Crystal record: Ca2CdSeO6 (Fm-3m)

This crystal was built from Ba2MgSeO6 (Fm-3m) by replacing Mg by Cd, then replacing Ba by Ca.

Method
The geometry is from HSE06 (VASP, 520 eV cutoff) under symmetry constraints. Values from r2SCAN (VASP) and the machine-learned potential SevenNet-0 follow a separate relaxation.

Computing times, on virtual CPUs of a shared Intel Xeon server
Method | k-points | One run
HSE06 (VASP) | 2×2×2 | 3 min on 1 CPU
r2SCAN (VASP) | 5×5×5 | 1.8 min on 1 CPU
SCAN (VASP) | 5×5×5 | 2 min on 1 CPU
r2SCANh (VASP) | 3×3×3 | 2.2 min on 8 CPUs
SevenNet-0 | n/a | under 1 s on 1 CPU
One run is the wall time to compute the 10-atom cell from scratch, at fixed geometry with those k-points, plus any analysis of its bands, orbitals and charges, which differs between methods. Semilocal runs correct the energies, forces and stresses of HSE06 (VASP) and r2SCANh (VASP) for a coarse k-mesh, and a single run's time leaves them out.

A machine-learned potential finds that this structure, once disturbed, distorts and gains at least 163 meV per atom. The HSE06 k-mesh is coarse, which can put its gap about 0.1 eV off.

Structure
data_Ca2CdSeO6
_symmetry_space_group_name_H-M 'Fm-3m'
_symmetry_Int_Tables_number 225
_cell_length_a 7.88
_cell_length_b 7.88
_cell_length_c 7.88
_cell_angle_alpha 90
_cell_angle_beta 90
_cell_angle_gamma 90
loop_
_atom_site_label
_atom_site_fract_x
_atom_site_fract_y
_atom_site_fract_z
O1 0 0 0.2752
Cd1 0 0 0
Se1 0 0 0.5
Ca1 0.25 0.25 0.25

Stability
At 0 K, HSE06 finds it unstable against strain.

Properties
Property | Method and value
Band gap (eV) | HSE06 gives 2.65, r2SCAN gives 1.34
Formation energy (eV/atom) | HSE06 gives −1.664, r2SCAN gives −1.824, SevenNet-0 gives −1.630
Volume per atom (Å³) | HSE06 gives 12.23, r2SCAN gives 12.30, SevenNet-0 gives 12.62
Harmonic-mean electron mass (m_e) | r2SCAN gives 0.269
Highest TO phonon at Γ (cm⁻¹) | SevenNet-0 gives 753

In HSE06 the gap is direct; the valence edge is mainly O p; the conduction edge is mainly Cd s, Se s and O s. BEEF-vdW typically makes a semiconductor's gap 0.9 eV too narrow. BEEF-vdW in the program VASP disagrees on the band gap, giving 0.41 eV. PBEsol in the program GPAW disagrees on the band gap, giving 0.65 eV.